Relaxed structures: TiN

In TiN, one Ti atom in 16 was replaced by Li, Cr or Ni. All runs used one cell of 32 atoms, in which the atoms and the lattice relaxed.

TiN (Fm-3m), relaxed in r2SCAN+rVV10:
{"group": "Fm-3m", "cell": {"a": 4.225}, "sites": [["N", "4b", 0, 0, 0.5], ["Ti", "4a", 0, 0, 0]]}

Li substituting for Ti in TiN (Fm-3m), 1 in 16, relaxed in r2SCAN:
{"group": "Im-3m", "cell": {"a": 8.444}, "sites": [["Li", "2a", 0, 0, 0], ["N", "8c", 0.25, 0.25, 0.25], ["N", "12d", 0, 0.25, 0.5], ["N", "12e", 0, 0, 0.2523], ["Ti", "6b", 0, 0, 0.5], ["Ti", "24h", 0, 0.2475, 0.2475]]}

Li substituting for Ti in TiN (Fm-3m), 1 in 16, relaxed in PBEsol:
{"group": "Im-3m", "cell": {"a": 8.388}, "sites": [["Li", "2a", 0, 0, 0], ["N", "8c", 0.25, 0.25, 0.25], ["N", "12d", 0, 0.25, 0.5], ["N", "12e", 0, 0, 0.2517], ["Ti", "6b", 0, 0, 0.5], ["Ti", "24h", 0, 0.2478, 0.2478]]}

Li substituting for Ti in TiN (Fm-3m), 1 in 16, relaxed in r2SCAN+rVV10:
{"group": "Im-3m", "cell": {"a": 8.428}, "sites": [["Li", "2a", 0, 0, 0], ["N", "8c", 0.25, 0.25, 0.25], ["N", "12d", 0, 0.25, 0.5], ["N", "12e", 0, 0, 0.252], ["Ti", "6b", 0, 0, 0.5], ["Ti", "24h", 0, 0.2474, 0.2474]]}

Li substituting for Ti in TiN (Fm-3m), 1 in 16, relaxed in HSE06:
{"group": "Im-3m", "cell": {"a": 8.394}, "sites": [["Li", "2a", 0, 0, 0], ["N", "8c", 0.25, 0.25, 0.25], ["N", "12d", 0, 0.25, 0.5], ["N", "12e", 0, 0, 0.2523], ["Ti", "6b", 0, 0, 0.5], ["Ti", "24h", 0, 0.2476, 0.2476]]}

Cr substituting for Ti in TiN (Fm-3m), 1 in 16, spin-polarized, relaxed in r2SCAN:
{"group": "Im-3m", "cell": {"a": 8.456}, "sites": [["Cr", "2a", 0, 0, 0], ["N", "8c", 0.25, 0.25, 0.25], ["N", "12d", 0, 0.25, 0.5], ["N", "12e", 0, 0, 0.2472], ["Ti", "6b", 0, 0, 0.5], ["Ti", "24h", 0, 0.2514, 0.2514]]}

Cr substituting for Ti in TiN (Fm-3m), 1 in 16, spin-polarized, relaxed in PBEsol:
{"group": "Im-3m", "cell": {"a": 8.392}, "sites": [["Cr", "2a", 0, 0, 0], ["N", "8c", 0.25, 0.25, 0.25], ["N", "12d", 0, 0.25, 0.5], ["N", "12e", 0, 0, 0.2474], ["Ti", "6b", 0, 0, 0.5], ["Ti", "24h", 0, 0.2508, 0.2508]]}

Cr substituting for Ti in TiN (Fm-3m), 1 in 16, spin-polarized, relaxed in r2SCAN+rVV10:
{"group": "Im-3m", "cell": {"a": 8.44}, "sites": [["Cr", "2a", 0, 0, 0], ["N", "8c", 0.25, 0.25, 0.25], ["N", "12d", 0, 0.25, 0.5], ["N", "12e", 0, 0, 0.2471], ["Ti", "6b", 0, 0, 0.5], ["Ti", "24h", 0, 0.2514, 0.2514]]}

Cr substituting for Ti in TiN (Fm-3m), 1 in 16, spin-polarized, relaxed in HSE06:
{"group": "Im-3m", "cell": {"a": 8.408}, "sites": [["Cr", "2a", 0, 0, 0], ["N", "8c", 0.25, 0.25, 0.25], ["N", "12d", 0, 0.25, 0.5], ["N", "12e", 0, 0, 0.2474], ["Ti", "6b", 0, 0, 0.5], ["Ti", "24h", 0, 0.2527, 0.2527]]}

Ni substituting for Ti in TiN (Fm-3m), 1 in 16, spin-polarized, relaxed in r2SCAN:
{"group": "Im-3m", "cell": {"a": 8.458}, "sites": [["N", "8c", 0.25, 0.25, 0.25], ["N", "12d", 0, 0.25, 0.5], ["N", "12e", 0, 0, 0.251], ["Ni", "2a", 0, 0, 0], ["Ti", "6b", 0, 0, 0.5], ["Ti", "24h", 0, 0.2507, 0.2507]]}

Ni substituting for Ti in TiN (Fm-3m), 1 in 16, spin-polarized, relaxed in PBEsol:
{"group": "Im-3m", "cell": {"a": 8.401}, "sites": [["N", "8c", 0.25, 0.25, 0.25], ["N", "12d", 0, 0.25, 0.5], ["N", "12e", 0, 0, 0.2521], ["Ni", "2a", 0, 0, 0], ["Ti", "6b", 0, 0, 0.5], ["Ti", "24h", 0, 0.2501, 0.2501]]}

Ni substituting for Ti in TiN (Fm-3m), 1 in 16, spin-polarized, relaxed in r2SCAN+rVV10:
{"group": "Im-3m", "cell": {"a": 8.443}, "sites": [["N", "8c", 0.25, 0.25, 0.25], ["N", "12d", 0, 0.25, 0.5], ["N", "12e", 0, 0, 0.2508], ["Ni", "2a", 0, 0, 0], ["Ti", "6b", 0, 0, 0.5], ["Ti", "24h", 0, 0.2507, 0.2507]]}

Ni substituting for Ti in TiN (Fm-3m), 1 in 16, spin-polarized, relaxed in HSE06:
{"group": "Im-3m", "cell": {"a": 8.413}, "sites": [["N", "8c", 0.25, 0.25, 0.25], ["N", "12d", 0, 0.25, 0.5], ["N", "12e", 0, 0, 0.2517], ["Ni", "2a", 0, 0, 0], ["Ti", "6b", 0, 0, 0.5], ["Ti", "24h", 0, 0.2515, 0.2515]]}
